Crystal record: Y3Sc3AsS5 (Cm)

This crystal was built from Sc6AsS5 (C2/m) by replacing 50% of the Sc by Y in an ordered pattern.

Method
We optimised the atoms and lattice with plane-wave r2SCAN in our DFT code, keeping the symmetry. For comparison we relaxed it with the hybrid HSE06 (our DFT code), PBEsol (our DFT code) and the machine-learned potential PET-MAD-S 1.6.

Computing times, on virtual CPUs of a shared AMD EPYC server
Method | k-points | One run
r2SCAN (our DFT code) | 6×6×6 | 2.7 min on 1 CPU
PBEsol (our DFT code) | 6×6×6 | 91 s on 1 CPU
mBEEF (VASP) | 6×6×6 | not given
r2SCAN+SOC (our DFT code) | 6×6×6 | 1.7 min on 4 CPUs
HSE06 (our DFT code) | 6×6×6 | 93 s on 8 CPUs
HISS (our DFT code) | 6×6×6 | 1.8 min on 8 CPUs
PET-MAD-S 1.6 | n/a | under 1 s on 1 CPU
One run is the wall time to compute the 12-atom cell from scratch, at fixed geometry with those k-points, plus any analysis of its bands, orbitals and charges, which differs between methods.

The formation energy's elemental references include the S8 molecule. HSE06 tends to make a metal's bands too wide and its moments too large, so a GGA is often nearer to measurement. The density of states is a broadened average over interpolated bands, and can be 20% or more from the value at the Fermi level itself.

Structure
Monoclinic, Cm (No. 8), with a = 6.642 Å, b = 11.528 Å, c = 6.640 Å, β = 109.3°
S 2a (0.518, 0, 0.505), 4b (0.006, 0.3326, 0.995), 4b (0.494, 0.3332, 0.506)
Sc 2a (0.751, 0, 0.256), 4b (0.247, 0.3319, 0.746)
Y 2a (0.252, 0, 0.748), 4b (0.252, 0.1651, 0.252)
As 2a (0.980, 0, 0.993)

Properties
Property | r2SCAN | HSE06 | PBEsol | PET-MAD-S 1.6
Formation energy (eV/atom) | −2.131 | −2.040 | −1.978 | −2.128
Volume per atom (Å³) | 20.00 | 19.75 | 19.27 | 19.96
Bulk modulus (GPa) | 97 | n/a | 100 | 90
Density of states within 0.4 eV of E_F (states/eV per atom) | 0.46 | 0.38 | 0.45 | n/a
Shear modulus (GPa) | 54 | n/a | 54 | 50
Debye temperature from elasticity (K) | 427 | n/a | 424 | 410

It has no band gap in r2SCAN, and the states at the Fermi level are mainly Sc d and Y d. It has none in HSE06 or HISS either.

Stability
At 0 K, PBEsol finds no imaginary vibration at the zone centre. Its r2SCAN energy of mixing from Sc6AsS5 and Y6AsS5 in the C2/m structure is +22 meV/atom.